Relaxed structures: SrCr2C2

Biaxial strain was applied to SrCr2C2 in the (001) plane. Positive strain is tensile. Indices refer to the conventional cell of the ordered crystal (I4/mmm). The atoms and the rest of the lattice relaxed, so that the only stress is the imposed one.

SrCr2C2 (I4/mmm), spin-polarized, relaxed in vdW-DF-cx (VASP):
{"group": "I4/mmm", "cell": {"a": 3.598, "c": 10.659}, "sites": [["C", "4e", 0, 0, 0.3244], ["Cr", "4d", 0, 0.5, 0.25], ["Sr", "2a", 0, 0, 0]]}

SrCr2C2 (I4/mmm), spin-polarized, relaxed in N12 (VASP):
{"group": "I4/mmm", "cell": {"a": 3.579, "c": 10.572}, "sites": [["C", "4e", 0, 0, 0.3228], ["Cr", "4d", 0, 0.5, 0.25], ["Sr", "2a", 0, 0, 0]]}

SrCr2C2 (I4/mmm), spin-polarized, relaxed in r2SCAN+rVV10 (our DFT code):
{"group": "I4/mmm", "cell": {"a": 3.646, "c": 10.757}, "sites": [["C", "4e", 0, 0, 0.3255], ["Cr", "4d", 0, 0.5, 0.25], ["Sr", "2a", 0, 0, 0]]}

SrCr2C2 (I4/mmm), spin-polarized, relaxed in LDA (SIESTA):
{"group": "I4/mmm", "cell": {"a": 3.569, "c": 10.553}, "sites": [["C", "4e", 0, 0, 0.3225], ["Cr", "4d", 0, 0.5, 0.25], ["Sr", "2a", 0, 0, 0]]}

SrCr2C2 (I4/mmm), -1% biaxial strain in the (001) plane, spin-polarized, relaxed in r2SCAN (our DFT code):
{"group": "I4/mmm", "cell": {"a": 3.64, "c": 10.859}, "sites": [["C", "4e", 0, 0, 0.3254], ["Cr", "4d", 0, 0.5, 0.25], ["Sr", "2a", 0, 0, 0]]}

SrCr2C2 (I4/mmm), -1% biaxial strain in the (001) plane, spin-polarized, relaxed in PBEsol (our DFT code):
{"group": "I4/mmm", "cell": {"a": 3.557, "c": 10.732}, "sites": [["C", "4e", 0, 0, 0.3243], ["Cr", "4d", 0, 0.5, 0.25], ["Sr", "2a", 0, 0, 0]]}

SrCr2C2 (I4/mmm), -1% biaxial strain in the (001) plane, spin-polarized, relaxed in vdW-DF-cx (VASP):
{"group": "I4/mmm", "cell": {"a": 3.552, "c": 10.765}, "sites": [["C", "4e", 0, 0, 0.329], ["Cr", "4d", 0, 0.5, 0.25], ["Sr", "2a", 0, 0, 0]]}

SrCr2C2 (I4/mmm), -1% biaxial strain in the (001) plane, spin-polarized, relaxed in r2SCAN+rVV10 (our DFT code):
{"group": "I4/mmm", "cell": {"a": 3.611, "c": 10.834}, "sites": [["C", "4e", 0, 0, 0.3276], ["Cr", "4d", 0, 0.5, 0.25], ["Sr", "2a", 0, 0, 0]]}

SrCr2C2 (I4/mmm), -1% biaxial strain in the (001) plane, spin-polarized, relaxed in HSE06 (our DFT code) (doubtful):
{"group": "I4/mmm", "cell": {"a": 3.693, "c": 10.676}, "sites": [["C", "4e", 0, 0, 0.3225], ["Cr", "4d", 0, 0.5, 0.25], ["Sr", "2a", 0, 0, 0]]}

SrCr2C2 (I4/mmm), -0.5% biaxial strain in the (001) plane, spin-polarized, relaxed in r2SCAN (our DFT code):
{"group": "I4/mmm", "cell": {"a": 3.658, "c": 10.81}, "sites": [["C", "4e", 0, 0, 0.3243], ["Cr", "4d", 0, 0.5, 0.25], ["Sr", "2a", 0, 0, 0]]}

SrCr2C2 (I4/mmm), -0.5% biaxial strain in the (001) plane, spin-polarized, relaxed in PBEsol (our DFT code):
{"group": "I4/mmm", "cell": {"a": 3.575, "c": 10.693}, "sites": [["C", "4e", 0, 0, 0.3222], ["Cr", "4d", 0, 0.5, 0.25], ["Sr", "2a", 0, 0, 0]]}

SrCr2C2 (I4/mmm), -0.5% biaxial strain in the (001) plane, spin-polarized, relaxed in vdW-DF-cx (VASP) (doubtful):
{"group": "I4/mmm", "cell": {"a": 3.57, "c": 10.726}, "sites": [["C", "4e", 0, 0, 0.3275], ["Cr", "4d", 0, 0.5, 0.25], ["Sr", "2a", 0, 0, 0]]}

SrCr2C2 (I4/mmm), -0.5% biaxial strain in the (001) plane, spin-polarized, relaxed in r2SCAN+rVV10 (our DFT code):
{"group": "I4/mmm", "cell": {"a": 3.629, "c": 10.797}, "sites": [["C", "4e", 0, 0, 0.3265], ["Cr", "4d", 0, 0.5, 0.25], ["Sr", "2a", 0, 0, 0]]}

SrCr2C2 (I4/mmm), -0.5% biaxial strain in the (001) plane, spin-polarized, relaxed in HSE06 (our DFT code):
{"group": "I4/mmm", "cell": {"a": 3.712, "c": 10.654}, "sites": [["C", "4e", 0, 0, 0.3215], ["Cr", "4d", 0, 0.5, 0.25], ["Sr", "2a", 0, 0, 0]]}

SrCr2C2 (I4/mmm), +0.5% biaxial strain in the (001) plane, spin-polarized, relaxed in r2SCAN (our DFT code):
{"group": "I4/mmm", "cell": {"a": 3.695, "c": 10.73}, "sites": [["C", "4e", 0, 0, 0.3218], ["Cr", "4d", 0, 0.5, 0.25], ["Sr", "2a", 0, 0, 0]]}

SrCr2C2 (I4/mmm), +0.5% biaxial strain in the (001) plane, spin-polarized, relaxed in PBEsol (our DFT code):
{"group": "I4/mmm", "cell": {"a": 3.611, "c": 10.639}, "sites": [["C", "4e", 0, 0, 0.3193], ["Cr", "4d", 0, 0.5, 0.25], ["Sr", "2a", 0, 0, 0]]}

SrCr2C2 (I4/mmm), +0.5% biaxial strain in the (001) plane, spin-polarized, relaxed in vdW-DF-cx (VASP):
{"group": "I4/mmm", "cell": {"a": 3.606, "c": 10.645}, "sites": [["C", "4e", 0, 0, 0.3237], ["Cr", "4d", 0, 0.5, 0.25], ["Sr", "2a", 0, 0, 0]]}

SrCr2C2 (I4/mmm), +0.5% biaxial strain in the (001) plane, spin-polarized, relaxed in r2SCAN+rVV10 (our DFT code):
{"group": "I4/mmm", "cell": {"a": 3.665, "c": 10.708}, "sites": [["C", "4e", 0, 0, 0.3243], ["Cr", "4d", 0, 0.5, 0.25], ["Sr", "2a", 0, 0, 0]]}

SrCr2C2 (I4/mmm), +0.5% biaxial strain in the (001) plane, spin-polarized, relaxed in HSE06 (our DFT code):
{"group": "I4/mmm", "cell": {"a": 3.749, "c": 10.611}, "sites": [["C", "4e", 0, 0, 0.3191], ["Cr", "4d", 0, 0.5, 0.25], ["Sr", "2a", 0, 0, 0]]}

SrCr2C2 (I4/mmm), +1% biaxial strain in the (001) plane, spin-polarized, relaxed in r2SCAN (our DFT code):
{"group": "I4/mmm", "cell": {"a": 3.713, "c": 10.696}, "sites": [["C", "4e", 0, 0, 0.3205], ["Cr", "4d", 0, 0.5, 0.25], ["Sr", "2a", 0, 0, 0]]}

SrCr2C2 (I4/mmm), +1% biaxial strain in the (001) plane, spin-polarized, relaxed in PBEsol (our DFT code):
{"group": "I4/mmm", "cell": {"a": 3.629, "c": 10.612}, "sites": [["C", "4e", 0, 0, 0.318], ["Cr", "4d", 0, 0.5, 0.25], ["Sr", "2a", 0, 0, 0]]}

SrCr2C2 (I4/mmm), +1% biaxial strain in the (001) plane, spin-polarized, relaxed in vdW-DF-cx (VASP):
{"group": "I4/mmm", "cell": {"a": 3.624, "c": 10.615}, "sites": [["C", "4e", 0, 0, 0.3222], ["Cr", "4d", 0, 0.5, 0.25], ["Sr", "2a", 0, 0, 0]]}

SrCr2C2 (I4/mmm), +1% biaxial strain in the (001) plane, spin-polarized, relaxed in N12 (VASP):
{"group": "I4/mmm", "cell": {"a": 3.614, "c": 10.512}, "sites": [["C", "4e", 0, 0, 0.32], ["Cr", "4d", 0, 0.5, 0.25], ["Sr", "2a", 0, 0, 0]]}

SrCr2C2 (I4/mmm), +1% biaxial strain in the (001) plane, spin-polarized, relaxed in r2SCAN+rVV10 (our DFT code):
{"group": "I4/mmm", "cell": {"a": 3.684, "c": 10.667}, "sites": [["C", "4e", 0, 0, 0.323], ["Cr", "4d", 0, 0.5, 0.25], ["Sr", "2a", 0, 0, 0]]}

SrCr2C2 (I4/mmm), +1% biaxial strain in the (001) plane, spin-polarized, relaxed in HSE06 (our DFT code):
{"group": "I4/mmm", "cell": {"a": 3.767, "c": 10.593}, "sites": [["C", "4e", 0, 0, 0.3181], ["Cr", "4d", 0, 0.5, 0.25], ["Sr", "2a", 0, 0, 0]]}

SrCr2C2 (I4/mmm), +1% biaxial strain in the (001) plane, spin-polarized, relaxed in LDA (SIESTA):
{"group": "I4/mmm", "cell": {"a": 3.605, "c": 10.49}, "sites": [["C", "4e", 0, 0, 0.3197], ["Cr", "4d", 0, 0.5, 0.25], ["Sr", "2a", 0, 0, 0]]}

SrCr2C2 (I4/mmm), +1% biaxial strain in the (001) plane, other dimensions held, spin-polarized, relaxed in r2SCAN (our DFT code):
{"group": "I4/mmm", "cell": {"a": 3.713, "c": 10.768}, "sites": [["C", "4e", 0, 0, 0.3202], ["Cr", "4d", 0, 0.5, 0.25], ["Sr", "2a", 0, 0, 0]]}

SrCr2C2 (I4/mmm), +1% biaxial strain in the (001) plane, other dimensions held, spin-polarized, relaxed in PBEsol (our DFT code):
{"group": "I4/mmm", "cell": {"a": 3.629, "c": 10.666}, "sites": [["C", "4e", 0, 0, 0.3178], ["Cr", "4d", 0, 0.5, 0.25], ["Sr", "2a", 0, 0, 0]]}

SrCr2C2 (I4/mmm), +1% biaxial strain in the (001) plane, other dimensions held, spin-polarized, relaxed in vdW-DF-cx (VASP):
{"group": "I4/mmm", "cell": {"a": 3.624, "c": 10.688}, "sites": [["C", "4e", 0, 0, 0.3219], ["Cr", "4d", 0, 0.5, 0.25], ["Sr", "2a", 0, 0, 0]]}

SrCr2C2 (I4/mmm), +1% biaxial strain in the (001) plane, other dimensions held, spin-polarized, relaxed in r2SCAN+rVV10 (our DFT code):
{"group": "I4/mmm", "cell": {"a": 3.684, "c": 10.755}, "sites": [["C", "4e", 0, 0, 0.3227], ["Cr", "4d", 0, 0.5, 0.25], ["Sr", "2a", 0, 0, 0]]}

SrCr2C2 (I4/mmm), +1% biaxial strain in the (001) plane, other dimensions held, spin-polarized, relaxed in HSE06 (our DFT code):
{"group": "I4/mmm", "cell": {"a": 3.767, "c": 10.63}, "sites": [["C", "4e", 0, 0, 0.318], ["Cr", "4d", 0, 0.5, 0.25], ["Sr", "2a", 0, 0, 0]]}
